Relaxed structures from a DFT study of B on Ti's site in BaTiO3 (R3m)

They can include metastable forms and reference structures, such as a clean host or a free molecule. Learned potentials proposed many of the starting structures, and made any amorphous part.

A periodic cell (BBa12O36Ti11, charge +1), relaxed in r2SCAN:
60
Lattice="-5.6797 6.5584 -4.6628 2.8399 8.198 4.6628 5.6797 6.5584 -4.6628" pbc="T T T"
Ba -0.007 9.866 -6.978
O -0.075 14.51 -6.956
O -2.807 9.822 -6.882
O 2.849 9.835 -6.876
O 1.47 17.15 -6.894
O 1.089 12.343 -6.789
B -0.136 13.059 -6.525
Ti 2.739 8.283 -5.769
O -0.49 12.869 -5.031
Ba 0.006 6.517 -4.61
O 2.801 6.519 -4.601
O 4.29 9.001 -4.578
O 1.431 9.075 -4.585
Ba -2.836 11.456 -4.637
Ba 2.754 11.55 -4.645
O -1.42 13.937 -4.629
Ba 0.035 16.289 -4.645
O 2.939 16.442 -4.567
O 1.407 18.819 -4.629
O -2.814 6.535 -4.517
O -4.284 9.015 -4.544
O -1.32 9.135 -4.547
O 4.338 13.946 -4.543
O 1.645 14.067 -4.392
Ti 5.661 9.701 -3.533
Ti 2.948 14.8 -3.51
Ti -0.045 9.609 -3.253
O 4.317 5.784 -2.488
Ba 2.851 8.144 -2.266
O -1.358 10.667 -2.29
O 1.408 10.674 -2.317
O -2.807 13.042 -2.259
Ba 0.049 13.149 -2.339
Ba 5.692 13.078 -2.281
O -1.432 5.728 -2.192
O 1.383 5.726 -2.215
Ba -2.946 8.085 -2.232
O -0.013 8.15 -2.226
O 4.261 10.599 -2.24
O 2.914 13.051 -2.18
O -1.333 15.579 -2.234
O 1.463 15.624 -2.155
O 4.343 15.622 -2.183
Ti -2.864 11.436 -1.201
Ti 2.935 11.459 -1.213
Ti 0.041 16.398 -1.234
Ti -0.017 6.378 -1.092
Ba -2.798 14.715 -0.075
O -0.019 4.865 0.093
O 1.439 7.339 0.105
O 2.861 9.74 0.083
Ba 0.023 9.841 0.071
O 4.281 12.239 0.085
O -1.363 12.317 0.092
O 1.406 12.291 0.099
Ti 0.043 13.069 1.063
Ti 5.745 13.134 1.101
Ti 2.702 8.208 1.204
Ba 2.872 11.442 2.343
O 1.475 8.974 2.375

A periodic cell (BBa12O36Ti11, charge +3), relaxed in r2SCAN:
60
Lattice="-5.6797 6.5584 -4.6628 2.8399 8.198 4.6628 5.6797 6.5584 -4.6628" pbc="T T T"
O 0.001 14.519 -7.064
Ba -0.016 9.872 -6.966
O -1.217 12.366 -6.97
O 1.229 12.371 -6.951
O -2.797 9.817 -6.893
O 1.429 17.14 -6.921
O 2.802 9.806 -6.85
B 0.002 13.089 -6.727
Ti 2.797 8.348 -5.672
O -0.002 13.14 -4.957
Ba -0.015 6.506 -4.591
O 2.835 6.519 -4.569
O -4.278 9.034 -4.585
O 1.433 9.044 -4.563
O 4.257 9.007 -4.611
Ba -2.787 11.466 -4.648
Ba 2.805 11.527 -4.624
O -1.225 13.862 -4.591
O 1.205 13.886 -4.585
Ba 0.002 16.367 -4.644
O 1.415 18.824 -4.62
O -2.832 6.53 -4.547
O -1.31 9.1 -4.543
O 4.186 13.922 -4.511
O 2.819 16.322 -4.545
Ti 5.755 9.731 -3.53
Ti 3 14.847 -3.35
Ti -0.059 9.581 -3.234
O -1.375 10.636 -2.281
O 1.398 10.668 -2.305
O -2.823 13.009 -2.253
Ba 5.671 13.071 -2.298
O -1.371 15.58 -2.255
O -1.406 5.731 -2.18
O 1.407 5.724 -2.206
Ba -2.894 8.117 -2.232
O -0.004 8.139 -2.183
Ba 2.905 8.119 -2.238
O 4.216 10.624 -2.236
Ba 0.007 13.114 -2.191
O 2.823 13.068 -2.206
O 1.421 15.571 -2.21
O 4.254 15.563 -2.232
Ti 2.85 11.431 -1.253
Ti 0.019 16.387 -1.256
Ti -2.881 11.464 -1.191
Ti 0.008 6.369 -1.115
O 0.001 4.869 0.096
O 1.498 7.34 0.109
Ba -0.014 9.845 0.091
O 2.849 9.764 0.076
O -1.409 12.275 0.093
O 1.363 12.292 0.134
O 4.304 12.29 0.104
Ti -0.026 13.109 1.093
Ti 5.681 13.099 1.069
Ti 2.681 8.276 1.232
Ba 2.846 11.468 2.335
O 1.441 8.981 2.358
Ba 2.845 8.161 4.531

A periodic cell (BBa12O36Ti11, charge +2, atomic moments summing to 0.9 μB), relaxed in r2SCAN:
60
Lattice="-5.6797 6.5584 -4.6628 2.8399 8.198 4.6628 5.6797 6.5584 -4.6628" pbc="T T T"
O -1.292 12.361 -7.071
Ba -0.014 9.87 -6.971
O -0.043 14.532 -7.007
O -2.805 9.816 -6.886
O 2.827 9.829 -6.868
O 1.157 12.375 -6.856
O 1.472 17.16 -6.902
B -0.071 13.089 -6.64
Ti 2.712 8.291 -5.77
O -0.416 12.975 -5.055
O -1.356 13.899 -4.694
Ba 0.003 6.502 -4.613
O 2.826 6.512 -4.573
O -4.289 9.017 -4.572
O 4.281 9.008 -4.591
O -1.331 9.113 -4.551
O 1.426 9.071 -4.576
Ba -2.858 11.417 -4.627
Ba 2.774 11.543 -4.645
Ba 0.038 16.315 -4.647
O 2.917 16.416 -4.567
O 1.417 18.818 -4.623
O -2.821 6.531 -4.54
O 4.334 13.946 -4.538
O 1.61 14.01 -4.393
Ti 5.657 9.693 -3.55
Ti 2.928 14.795 -3.513
Ti -0.061 9.603 -3.268
Ba 2.844 8.131 -2.287
O -1.352 10.672 -2.297
O 1.418 10.666 -2.307
O -2.802 13.046 -2.271
Ba 0.052 13.132 -2.272
Ba 5.67 13.077 -2.282
O -1.35 15.557 -2.274
O -1.424 5.734 -2.193
O 1.397 5.724 -2.212
Ba -2.923 8.103 -2.241
O -0.01 8.157 -2.227
O 4.254 10.596 -2.24
O 2.906 13.036 -2.164
O 1.45 15.617 -2.174
O 4.315 15.607 -2.185
Ti -2.872 11.45 -1.208
Ti 2.885 11.425 -1.245
Ti 0.03 16.386 -1.245
Ti -0.02 6.378 -1.104
Ba -2.821 14.714 -0.1
O -0.012 4.876 0.089
O 1.497 7.337 0.097
O 2.87 9.743 0.076
Ba 0.005 9.845 0.079
O 4.311 12.25 0.109
O -1.375 12.31 0.092
O 1.387 12.291 0.11
Ti 0.016 13.081 1.078
Ti 5.685 13.097 1.075
Ti 2.673 8.25 1.241
Ba 2.853 11.456 2.337
O 1.449 8.986 2.369

A periodic cell (BBa12O36Ti11, charge +1), relaxed in r2SCAN:
60
Lattice="-5.6797 6.5584 -4.6628 2.8399 8.198 4.6628 5.6797 6.5584 -4.6628" pbc="T T T"
Ba -0.003 13.098 -9.274
O 1.608 12.121 -7.124
Ba -0.001 9.862 -7.009
O 2.904 9.759 -6.93
O -1.183 12.512 -6.788
Ti 2.931 8.278 -5.808
B -0.287 12.625 -5.752
O 0.474 13.879 -5.74
O -0.064 11.649 -4.808
Ba 2.76 11.534 -4.719
O 4.247 9.013 -4.554
O -1.417 9.06 -4.587
O 1.354 9.082 -4.617
O 1.359 13.911 -4.564
O 4.211 13.985 -4.639
O 2.809 16.37 -4.619
O 2.823 6.539 -4.534
O 1.378 18.867 -4.535
Ti 5.664 10.073 -3.61
Ti -0.037 9.731 -3.516
Ti 2.979 14.851 -3.5
Ba -0.06 13.141 -2.375
O -1.328 5.782 -2.31
Ba -2.877 8.164 -2.331
O -0.002 8.248 -2.325
Ba 2.863 8.186 -2.279
O 4.304 10.56 -2.297
O 7.042 10.62 -2.268
O -1.464 10.682 -2.324
O 1.414 10.697 -2.344
O 2.838 13.095 -2.342
Ba 5.66 13.153 -2.296
O 1.374 15.63 -2.279
O 4.223 15.582 -2.309
O 2.816 3.319 -2.224
O 1.418 5.796 -2.241
Ti 0.003 6.581 -1.258
Ti -2.83 11.488 -1.23
Ti 2.72 11.502 -1.25
Ti -0.009 16.379 -1.245
Ba 2.826 4.945 0.01
O -0.031 4.982 0.018
Ba 5.639 9.813 0.033
Ba -0.009 9.872 -0.007
O 2.788 9.853 0.049
O -1.388 12.252 -0.024
O 1.501 12.27 -0.046
O 0.034 14.752 -0.001
Ba 2.83 14.756 -0.038
O 1.324 7.431 0.073
O 4.289 12.309 0.054
O 1.302 2.455 0.187
O 4.022 7.417 0.256
Ti 2.738 8.25 1.11
Ti 5.611 13.068 1.057
Ti -0.046 13.151 1.064
Ba 2.84 11.486 2.307
O 4.242 9.094 2.449
O 2.742 6.512 2.476
O 1.353 9.022 2.48

A periodic cell (BBa12O36Ti11, charge +1), relaxed in r2SCAN:
60
Lattice="-5.6797 6.5584 -4.6628 2.8399 8.198 4.6628 5.6797 6.5584 -4.6628" pbc="T T T"
O 1.384 12.389 -6.982
Ba -0.009 9.82 -6.941
O 2.823 9.798 -6.891
O -2.808 9.879 -6.894
O 1.429 17.265 -6.889
O -0.043 12.468 -6.617
B -0.349 13.766 -6.034
Ti 2.724 8.264 -5.783
O -1.266 13.809 -5.044
Ba -0.044 6.546 -4.651
Ba 2.702 11.525 -4.673
O -2.846 6.509 -4.615
O 1.413 8.943 -4.589
O -1.467 8.951 -4.553
O 4.264 9.023 -4.561
Ba -2.824 11.486 -4.631
O 4.276 13.926 -4.571
Ba 0 16.407 -4.621
O 2.892 6.5 -4.476
O 1.52 14.041 -4.517
O 2.859 16.418 -4.542
O 1.39 18.892 -4.516
O -0.019 11.249 -4.397
Ti 5.635 9.867 -3.583
Ti 2.824 14.766 -3.551
Ti -0.121 9.785 -3.478
Ba -0.021 13.11 -2.453
Ba -0.041 3.277 -2.285
Ba -2.911 8.187 -2.287
Ba 2.721 8.229 -2.314
O 4.207 10.676 -2.262
O -2.788 13.101 -2.279
Ba 5.66 13.113 -2.32
O -1.38 15.578 -2.289
O -1.443 5.727 -2.239
O 1.456 5.711 -2.239
O -0.017 8.1 -2.201
O 5.659 8.267 -2.189
O -1.478 10.609 -2.2
O 1.414 10.604 -2.2
O 2.812 13.077 -2.233
O 1.402 15.621 -2.221
O 4.321 15.564 -2.185
Ti 2.796 11.436 -1.288
Ti -0.075 6.534 -1.199
Ti -2.864 11.461 -1.207
Ti 0.003 16.378 -1.206
Ba -0.044 9.821 0.039
O 1.361 2.474 0.091
O -0.022 4.891 0.091
O 1.479 7.37 0.102
O 2.851 9.792 0.102
O -1.408 12.3 0.078
O 1.379 12.284 0.069
O 4.218 12.277 0.057
Ti 5.505 13.024 1.044
Ti 0.011 13.069 1
Ti 2.669 8.284 1.231
O 1.448 8.995 2.391
Ba 2.837 8.197 4.659

A periodic cell (BBa26O78Ti25, charge -1), relaxed in r2SCAN:
130
Lattice="-2.8399 11.4772 -4.6628 -8.5196 -1.6396 -9.3255 -5.6797 6.5584 9.3255" pbc="T T T"
Ba -11.309 9.848 -13.875
O -9.899 4.132 -11.535
O -9.943 9.259 -11.468
B -10.457 10.353 -10.768
O -9.936 10.655 -9.495
Ba -8.544 8.241 -9.301
O -8.475 3.214 -9.195
O -9.898 5.684 -9.205
O -7.085 10.699 -9.223
O -14.214 13.149 -9.186
O -11.334 8.015 -9.108
O -12.908 10.759 -9.084
Ti -8.413 1.68 -8.196
Ti -11.298 6.521 -8.172
Ti -8.36 11.556 -8.167
Ba -11.334 9.831 -7.093
O -8.546 9.824 -6.967
Ba -5.647 9.845 -6.963
O -9.899 2.409 -6.862
O -7.036 2.476 -6.89
Ba -8.491 4.926 -6.949
O -5.667 4.913 -6.869
O -9.903 7.345 -6.859
O -7.107 7.392 -6.912
O -9.957 12.288 -6.931
O -8.314 -0.134 -6.806
O -11.32 4.83 -6.836
O -12.797 7.376 -6.846
O -12.751 12.35 -6.831
Ti -11.309 3.221 -5.861
Ti -5.631 3.324 -5.868
Ti -8.455 8.233 -5.887
Ti -11.316 13.108 -5.898
Ba -8.486 1.587 -4.634
O -5.643 1.627 -4.563
Ba -11.317 6.557 -4.64
Ba -5.668 6.582 -4.63
O -12.751 9.046 -4.554
O -9.975 9.046 -4.572
O -7.169 8.991 -4.644
O -4.283 9.003 -4.614
Ba -14.184 11.511 -4.619
O -11.343 11.471 -4.556
Ba -8.495 11.47 -4.648
O -5.713 11.467 -4.636
O -9.873 13.932 -4.55
O -9.874 4.088 -4.528
O -7.083 4.101 -4.545
O -4.218 4.136 -4.537
O -8.494 6.505 -4.545
O -15.562 14.025 -4.478
O -12.773 13.995 -4.52
Ti -11.329 9.858 -3.578
Ti -14.116 14.818 -3.552
Ti -8.475 4.912 -3.549
Ti -2.809 4.975 -3.533
Ti -5.609 9.879 -3.538
O -4.429 10.565 -2.4
O -4.263 0.821 -2.29
Ba -11.332 3.295 -2.29
Ba -5.635 3.3 -2.295
O -5.683 8.138 -2.252
Ba -14.158 8.226 -2.307
Ba -8.485 8.204 -2.333
O -7.151 10.668 -2.256
Ba -11.322 13.124 -2.307
O -2.812 3.243 -2.18
O -8.481 3.252 -2.199
O -7.043 5.731 -2.205
O -12.728 5.767 -2.198
O -9.932 5.757 -2.215
O -4.239 5.752 -2.212
O -11.336 8.184 -2.225
Ba -2.819 8.351 -2.25
O -12.798 10.701 -2.216
O -9.913 10.683 -2.223
Ba -5.536 13.044 -2.242
O -14.192 13.145 -2.194
O -8.491 13.099 -2.218
O -12.716 15.621 -2.21
Ti -11.317 6.574 -1.235
Ti -5.609 6.584 -1.215
Ti -14.192 11.539 -1.222
Ti -8.472 11.493 -1.23
Ti -2.729 1.659 -1.148
Ba -8.444 4.938 0.017
Ba -2.802 4.914 0.043
Ba -11.307 9.871 0.002
Ba -5.536 9.904 -0.02
Ba -8.494 14.758 0.033
O -1.354 2.432 0.134
O -4.239 2.451 0.122
O -11.291 4.945 0.122
O -5.643 4.866 0.131
O -4.229 7.33 0.109
O -12.739 7.406 0.123
O -9.827 7.442 0.091
O -7.05 7.421 0.11
O -8.456 9.848 0.106
O -12.744 12.314 0.109
O -9.966 12.32 0.115
O -7.113 12.33 0.115
O -11.344 14.747 0.111
Ti -5.613 3.255 1.114
Ti -8.397 8.26 1.084
Ti -11.352 13.137 1.095
Ti -5.702 13.146 1.152
Ba -11.113 6.693 2.291
Ba -5.622 6.556 2.361
O -7.052 9.047 2.444
Ba -8.496 11.505 2.365
O -9.897 13.959 2.434
O -7.084 4.112 2.463
O -4.194 4.081 2.455
O -8.431 6.547 2.454
O -9.912 9.092 2.456
O -5.687 11.467 2.483
O -7.125 13.986 2.513
O -8.498 16.4 2.464
Ti -8.452 4.93 3.443
Ti -5.633 9.863 3.451
Ti -8.541 14.791 3.456
Ba -8.449 8.246 4.7
O -7.051 5.759 4.795
O -4.266 5.766 4.798
O -5.66 8.184 4.805
O -7.111 10.694 4.803
O -8.502 13.122 4.809
Ti -5.636 6.564 5.783
O -7.105 7.404 7.125

A periodic cell (BBa26O78Ti25, charge +1), relaxed in r2SCAN:
130
Lattice="-2.8399 11.4772 -4.6628 -8.5196 -1.6396 -9.3255 -5.6797 6.5584 9.3255" pbc="T T T"
Ba -11.334 9.803 -13.925
O -9.726 8.83 -11.756
O -9.921 4.109 -11.557
B -11.625 9.346 -10.416
O -10.883 10.613 -10.417
O -11.406 8.389 -9.457
Ba -8.564 8.235 -9.371
O -8.523 3.293 -9.251
O -9.985 5.807 -9.252
O -9.962 10.637 -9.26
O -7.115 10.676 -9.226
O -13.015 10.71 -9.092
Ti -8.492 1.82 -8.254
Ti -11.37 6.403 -8.135
Ti -8.392 11.604 -8.085
Ba -8.516 4.94 -6.965
O -11.345 4.958 -6.97
Ba -5.671 9.839 -6.992
Ba -11.386 9.857 -7.033
O -9.926 2.39 -6.876
O -7.153 2.385 -6.883
O -5.72 4.839 -6.891
O -12.803 7.424 -6.928
O -9.955 7.424 -6.947
O -7.153 7.39 -6.911
O -8.545 9.813 -6.936
O -12.78 12.325 -6.892
O -9.913 12.282 -6.929
Ti -5.667 3.262 -5.878
Ti -8.567 8.201 -5.95
Ti -11.421 13.142 -5.876
Ti -11.37 3.143 -5.793
Ba -5.69 6.546 -4.669
Ba -14.195 11.475 -4.652
O -15.572 13.892 -4.66
Ba -8.524 1.593 -4.573
O -5.678 1.621 -4.562
O -9.916 4.108 -4.589
O -7.13 4.097 -4.569
O -4.251 4.092 -4.557
O -8.527 6.524 -4.592
Ba -11.363 6.558 -4.643
O -12.754 9.021 -4.571
O -9.953 9.009 -4.578
O -7.082 9.036 -4.583
O -11.336 11.421 -4.58
Ba -8.533 11.49 -4.643
O -12.667 13.886 -4.636
O -9.869 13.951 -4.567
O -4.285 9.041 -4.526
O -5.673 11.446 -4.525
Ti -8.52 4.905 -3.594
Ti -2.827 4.94 -3.566
Ti -11.351 9.829 -3.586
Ti -5.75 9.794 -3.592
Ti -14.229 14.768 -3.58
O -4.255 0.816 -2.256
Ba -11.363 3.28 -2.308
O -8.5 3.252 -2.265
Ba -5.676 3.299 -2.301
O -9.955 5.755 -2.258
Ba -14.17 8.194 -2.332
Ba -8.536 8.187 -2.326
Ba -2.82 8.21 -2.323
O -14.128 13.04 -2.297
Ba -11.334 13.115 -2.339
Ba -5.683 13.064 -2.256
O -12.678 15.582 -2.269
O -2.826 3.227 -2.172
O -12.761 5.749 -2.222
O -7.063 5.772 -2.239
O -4.279 5.757 -2.226
O -11.365 8.16 -2.211
O -5.666 8.208 -2.233
O -12.788 10.649 -2.235
O -9.898 10.661 -2.238
O -7.085 10.656 -2.218
O -8.498 13.084 -2.223
O -4.001 10.866 -2.116
Ti -14.164 11.514 -1.281
Ti -11.332 6.516 -1.241
Ti -5.672 6.565 -1.246
Ti -8.511 11.477 -1.222
Ti -2.74 1.684 -1.134
O -11.303 4.896 0.018
Ba -8.505 4.907 0
Ba -2.862 4.917 0.016
Ba -11.323 9.836 -0.006
Ba -5.697 9.834 0.03
Ba -8.558 14.751 0.019
O -4.258 2.461 0.125
O -5.66 4.9 0.101
O -9.924 7.38 0.107
O -7.126 7.39 0.099
O -4.245 7.418 0.09
O -8.531 9.802 0.109
O -12.788 12.305 0.087
O -10.002 12.301 0.095
O -7.178 12.314 0.116
O -11.373 14.729 0.092
O -5.726 14.799 0.077
O -1.398 2.428 0.176
O -12.867 7.358 0.208
Ti -5.678 3.278 1.095
Ti -8.523 8.177 1.089
Ti -11.381 13.139 1.077
Ti -5.771 13.075 1.181
O -7.084 4.118 2.442
O -4.2 4.131 2.439
Ba -11.344 6.499 2.369
O -8.511 6.541 2.433
Ba -5.692 6.543 2.352
O -9.992 9.01 2.439
O -7.078 9.032 2.443
Ba -8.566 11.47 2.351
O -9.962 13.947 2.434
O -7.187 13.951 2.436
O -8.534 16.381 2.437
O -5.748 11.469 2.473
Ti -8.529 4.924 3.418
Ti -5.687 9.834 3.429
Ti -8.527 14.781 3.435
O -4.262 5.765 4.746
Ba -8.496 8.203 4.686
O -7.057 5.765 4.785
O -5.672 8.177 4.767
O -7.13 10.658 4.788
O -8.535 13.071 4.769
Ti -5.667 6.561 5.763
O -7.116 7.396 7.134

A periodic cell (BBa26O78Ti25, charge +3), relaxed in r2SCAN:
130
Lattice="-2.8399 11.4772 -4.6628 -8.5196 -1.6396 -9.3255 -5.6797 6.5584 9.3255" pbc="T T T"
O -10.132 9.097 -11.599
O -9.908 4.134 -11.509
B -11.353 9.821 -11.409
O -11.361 9.876 -9.533
Ba -8.542 8.246 -9.304
O -8.535 3.234 -9.169
O -9.99 5.868 -9.179
O -12.579 10.627 -9.208
O -10.141 10.622 -9.202
O -7.201 10.675 -9.178
O -14.161 13.102 -9.205
Ti -8.456 1.647 -8.208
Ti -11.361 6.323 -7.955
Ti -8.371 11.589 -8.016
O -8.518 -0.258 -7.04
Ba -5.679 9.849 -6.976
O -9.964 2.425 -6.85
O -7.109 2.42 -6.879
O -11.352 4.889 -6.875
Ba -8.489 4.898 -6.947
O -5.702 4.866 -6.86
O -9.961 7.447 -6.925
O -7.139 7.406 -6.873
O -12.741 7.452 -6.928
O -8.532 9.829 -6.851
O -12.76 12.327 -6.856
Ba -11.356 9.875 -6.8
O -9.961 12.321 -6.846
Ti -5.674 3.271 -5.873
Ti -8.525 8.2 -5.888
Ti -11.346 13.148 -5.87
Ti -11.351 3.097 -5.779
Ba -8.499 1.625 -4.619
O -8.53 6.545 -4.563
Ba -11.351 6.57 -4.582
Ba -5.693 6.555 -4.629
O -4.245 9.014 -4.594
O -5.669 11.442 -4.561
Ba -14.197 11.502 -4.565
Ba -8.516 11.496 -4.586
O -15.598 13.95 -4.574
O -5.721 1.592 -4.515
O -9.915 4.12 -4.541
O -7.127 4.117 -4.535
O -4.232 4.116 -4.535
O -9.951 9.044 -4.522
O -7.042 9.047 -4.538
O -12.738 9.051 -4.516
O -11.355 11.469 -4.511
O -12.816 13.982 -4.53
O -9.909 13.967 -4.529
Ti -8.529 4.919 -3.564
Ti -14.215 14.784 -3.581
Ti -2.845 4.945 -3.546
Ti -11.346 9.846 -3.519
Ti -5.713 9.875 -3.54
Ba -11.355 3.306 -2.286
Ba -5.672 3.332 -2.283
Ba -14.175 8.24 -2.311
Ba -8.503 8.205 -2.304
Ba -2.836 8.222 -2.284
O -4.051 10.727 -2.283
Ba -11.359 13.141 -2.3
Ba -5.611 13.063 -2.255
O -4.28 0.829 -2.231
O -8.514 3.267 -2.203
O -2.843 3.261 -2.205
O -12.739 5.782 -2.248
O -9.952 5.77 -2.21
O -7.047 5.79 -2.202
O -4.258 5.774 -2.2
O -11.342 8.202 -2.201
O -5.635 8.209 -2.208
O -12.803 10.707 -2.177
O -9.874 10.684 -2.189
O -7.056 10.67 -2.216
O -14.22 13.13 -2.192
O -8.495 13.083 -2.185
O -12.799 15.611 -2.204
Ti -11.34 6.576 -1.222
Ti -5.672 6.59 -1.225
Ti -14.197 11.53 -1.217
Ti -8.514 11.485 -1.202
Ti -2.728 1.727 -1.145
Ba -8.51 4.935 0.029
Ba -2.827 4.913 0.036
Ba -11.344 9.852 0.038
Ba -5.657 9.864 0.037
Ba -8.555 14.753 0.04
O -4.274 2.47 0.131
O -1.43 2.464 0.065
O -11.367 4.914 0.1
O -5.645 4.909 0.147
O -12.804 7.415 0.09
O -9.909 7.409 0.123
O -7.109 7.409 0.127
O -4.19 7.507 0.14
O -8.488 9.827 0.134
O -12.765 12.321 0.136
O -9.949 12.319 0.127
O -6.975 12.32 0.149
O -11.388 14.734 0.129
Ti -5.656 3.281 1.11
Ti -8.524 8.196 1.103
Ti -11.373 13.128 1.1
Ti -5.823 13.159 1.367
Ba -11.404 6.536 2.402
Ba -5.714 6.542 2.362
Ba -8.559 11.469 2.382
O -7.082 13.92 2.427
O -8.515 16.342 2.417
O -7.149 4.123 2.468
O -4.226 4.101 2.48
O -8.526 6.548 2.462
O -9.971 9.034 2.471
O -7.038 9.063 2.459
O -5.656 11.501 2.46
O -9.914 13.943 2.46
Ti -8.54 4.931 3.429
Ti -5.693 9.839 3.471
Ti -8.64 14.824 3.526
Ba -8.506 8.22 4.697
O -5.655 8.195 4.739
O -4.288 5.75 4.774
O -7.086 5.774 4.778
O -7.097 10.681 4.775
O -8.508 13.1 4.792
Ti -5.669 6.568 5.728
O -7.144 7.419 7.086
Ba -5.66 6.574 9.178

A periodic cell (BBa26O78Ti25, charge +2, atomic moments summing to 0.9 μB), relaxed in r2SCAN:
130
Lattice="-2.8399 11.4772 -4.6628 -8.5196 -1.6396 -9.3255 -5.6797 6.5584 9.3255" pbc="T T T"
O -9.931 4.139 -11.526
O -10.236 9.079 -11.501
B -11.45 9.813 -11.308
O -11.837 9.667 -9.675
Ba -8.591 8.269 -9.316
O -12.75 10.61 -9.312
O -8.565 3.24 -9.191
O -10.018 5.864 -9.196
O -7.069 10.69 -9.212
O -14.187 13.077 -9.229
O -9.794 10.738 -9.033
Ti -8.546 1.625 -8.255
Ti -8.453 11.526 -8.185
Ti -11.378 6.322 -7.966
O -8.595 -0.262 -6.974
Ba -8.51 4.886 -6.962
Ba -5.699 9.85 -6.989
O -9.981 2.421 -6.86
O -7.115 2.416 -6.876
O -11.368 4.885 -6.888
O -5.72 4.867 -6.883
O -9.981 7.443 -6.944
O -7.152 7.382 -6.885
O -12.758 7.455 -6.944
Ba -11.334 9.875 -6.904
O -12.77 12.29 -6.917
O -8.486 9.81 -6.825
O -9.962 12.358 -6.835
Ti -5.709 3.234 -5.894
Ti -8.518 8.205 -5.894
Ti -11.351 13.132 -5.898
Ti -11.367 3.089 -5.783
Ba -8.496 1.542 -4.659
O -5.657 1.668 -4.55
O -9.939 4.089 -4.556
O -7.154 4.09 -4.554
O -4.232 4.138 -4.553
O -8.556 6.515 -4.567
Ba -5.718 6.538 -4.644
Ba -11.362 6.564 -4.601
O -12.759 9.047 -4.551
O -4.284 8.993 -4.615
O -5.702 11.428 -4.579
Ba -14.217 11.486 -4.596
Ba -8.527 11.499 -4.628
O -15.627 13.947 -4.569
O -9.979 9.04 -4.549
O -7.075 9.014 -4.543
O -11.379 11.46 -4.548
O -12.857 13.967 -4.549
O -9.951 13.972 -4.543
Ti -8.551 4.886 -3.582
Ti -2.863 4.934 -3.561
Ti -11.366 9.842 -3.558
Ti -14.229 14.752 -3.587
Ti -5.731 9.873 -3.546
O -4.158 10.708 -2.395
Ba -11.379 3.292 -2.297
Ba -5.689 3.304 -2.308
O -12.764 5.766 -2.256
Ba -14.209 8.223 -2.328
Ba -8.535 8.19 -2.322
Ba -2.872 8.207 -2.293
Ba -11.384 13.137 -2.313
Ba -5.693 13.083 -2.318
O -4.237 0.864 -2.191
O -8.549 3.26 -2.219
O -2.846 3.278 -2.232
O -9.986 5.754 -2.216
O -7.076 5.767 -2.22
O -4.288 5.763 -2.215
O -11.374 8.186 -2.218
O -5.673 8.193 -2.215
O -12.836 10.709 -2.204
O -9.921 10.673 -2.218
O -7.102 10.661 -2.232
O -14.247 13.138 -2.209
O -8.535 13.08 -2.206
O -12.829 15.611 -2.214
Ti -2.83 1.672 -1.244
Ti -11.377 6.565 -1.236
Ti -5.705 6.568 -1.239
Ti -14.225 11.523 -1.229
Ti -8.56 11.479 -1.223
Ba -8.542 4.925 0.018
Ba -2.863 4.901 0.016
Ba -11.389 9.839 0.019
Ba -5.753 9.807 0.035
Ba -8.585 14.754 0.025
O -4.306 2.489 0.126
O -1.437 2.474 0.084
O -11.409 4.9 0.116
O -5.681 4.915 0.128
O -12.836 7.397 0.091
O -9.95 7.39 0.109
O -7.144 7.399 0.11
O -4.217 7.501 0.133
O -8.531 9.812 0.11
O -12.797 12.313 0.116
O -9.983 12.305 0.104
O -7.045 12.308 0.132
O -11.408 14.723 0.112
Ti -5.703 3.29 1.1
Ti -8.579 8.178 1.092
Ti -11.408 13.115 1.093
Ti -5.873 13.135 1.343
O -7.162 4.117 2.449
Ba -11.471 6.505 2.39
O -8.545 6.545 2.427
Ba -5.731 6.534 2.354
O -9.982 9.022 2.432
O -7.052 9.06 2.441
Ba -8.595 11.456 2.368
O -5.672 11.493 2.424
O -9.928 13.936 2.44
O -7.104 13.912 2.416
O -8.531 16.34 2.414
O -4.247 4.104 2.469
Ti -8.576 4.942 3.427
Ti -5.702 9.832 3.457
Ti -8.662 14.811 3.52
Ba -8.521 8.216 4.669
O -5.658 8.192 4.719
O -4.284 5.743 4.768
O -7.07 5.767 4.754
O -7.105 10.685 4.752
O -8.523 13.106 4.775
Ti -5.681 6.56 5.723
O -7.137 7.413 7.064
Ba -5.697 6.572 9.207

A periodic cell (BBa12O36Ti11, charge +1), relaxed in r2SCAN:
60
Lattice="-5.6797 6.5584 -4.6628 2.8399 8.198 4.6628 5.6797 6.5584 -4.6628" pbc="T T T"
Ba -0.001 13.127 -9.233
O 1.658 12.155 -7.143
Ba 0.021 9.864 -6.993
O -0.192 14.443 -6.711
Ti 2.931 8.259 -5.813
O -0.443 12.233 -5.712
B -0.124 13.737 -5.452
Ba 2.7 11.538 -4.734
O 4.161 13.932 -4.669
O 1.114 13.95 -4.696
O -1.444 9.017 -4.596
O 1.34 8.994 -4.627
O 4.198 8.998 -4.63
Ba -2.851 11.485 -4.621
O 2.768 16.367 -4.616
O 2.831 6.522 -4.528
O -0.069 11.481 -4.504
Ti -0.064 9.656 -3.512
Ti 5.669 9.989 -3.526
Ti 2.866 14.832 -3.518
O 2.769 13.072 -2.359
Ba 5.668 13.155 -2.356
O 4.163 15.517 -2.356
O -1.309 5.718 -2.325
Ba -3.017 8.132 -2.301
O -0.038 8.169 -2.308
Ba 2.835 8.207 -2.312
O -1.513 10.61 -2.266
O 1.37 10.625 -2.335
O 4.221 10.633 -2.335
O 7.002 10.651 -2.29
O -2.866 13.056 -2.255
Ba -0.039 13.15 -2.344
O 1.357 15.628 -2.298
O 5.699 17.918 -2.296
O 2.823 3.34 -2.245
O 1.461 5.757 -2.249
Ti 2.695 11.491 -1.31
Ti -0.044 6.518 -1.249
Ti -2.779 11.494 -1.221
Ti -0.032 16.389 -1.239
O 1.478 12.23 -0.053
Ba 2.798 14.746 -0.06
O -0.041 4.924 0.039
Ba -0.024 9.813 0.003
Ba 5.661 9.922 0.002
O -1.415 12.236 -0.025
O 4.226 12.301 -0.011
O 0.031 14.737 -0.017
O 1.318 2.474 0.118
O 1.439 7.393 0.063
O 4.3 7.529 0.11
O 2.801 9.811 0.066
O 7.054 12.377 0.176
Ti 5.493 13.038 1.011
Ti 2.803 8.25 1.088
Ti -0.034 13.134 1.053
Ba 2.809 11.452 2.334
O 1.388 8.982 2.414
O 4.238 9.076 2.44
